Relaxed structures: Zr2In3Al3

A uniaxial stress strained Zr2In3Al3 along [001]. Positive strain is tensile. The atoms and the rest of the lattice relaxed, so that the only stress is the imposed one.

Zr2In3Al3 (P-4m2), -1.5% uniaxial strain along [001], relaxed in PBE (GPAW):
{"group": "P-4m2", "cell": {"a": 4.326, "c": 8.506}, "sites": [["Al", "1c", 0.5, 0.5, 0.5], ["Al", "2g", 0, 0.5, 0.2582], ["In", "1b", 0.5, 0.5, 0], ["In", "2g", 0, 0.5, 0.7437], ["Zr", "1a", 0, 0, 0], ["Zr", "1d", 0, 0, 0.5]]}

Zr2In3Al3 (P-4m2), +1.5% uniaxial strain along [001], relaxed in PBE (GPAW):
{"group": "P-4m2", "cell": {"a": 4.279, "c": 8.765}, "sites": [["Al", "1c", 0.5, 0.5, 0.5], ["Al", "2g", 0, 0.5, 0.2585], ["In", "1b", 0.5, 0.5, 0], ["In", "2g", 0, 0.5, 0.7438], ["Zr", "1a", 0, 0, 0], ["Zr", "1d", 0, 0, 0.5]]}

Zr2In3Al3 (P-4m2), +3% uniaxial strain along [001], relaxed in PBE (GPAW):
{"group": "P-4m2", "cell": {"a": 4.255, "c": 8.895}, "sites": [["Al", "1c", 0.5, 0.5, 0.5], ["Al", "2g", 0, 0.5, 0.2588], ["In", "1b", 0.5, 0.5, 0], ["In", "2g", 0, 0.5, 0.7438], ["Zr", "1a", 0, 0, 0], ["Zr", "1d", 0, 0, 0.5]]}

Zr2In3Al3 (P-4m2), +3% uniaxial strain along [001], other dimensions held, relaxed in PBE (GPAW):
{"group": "P-4m2", "cell": {"a": 4.303, "c": 8.895}, "sites": [["Al", "1c", 0.5, 0.5, 0.5], ["Al", "2g", 0, 0.5, 0.2589], ["In", "1b", 0.5, 0.5, 0], ["In", "2g", 0, 0.5, 0.7438], ["Zr", "1a", 0, 0, 0], ["Zr", "1d", 0, 0, 0.5]]}
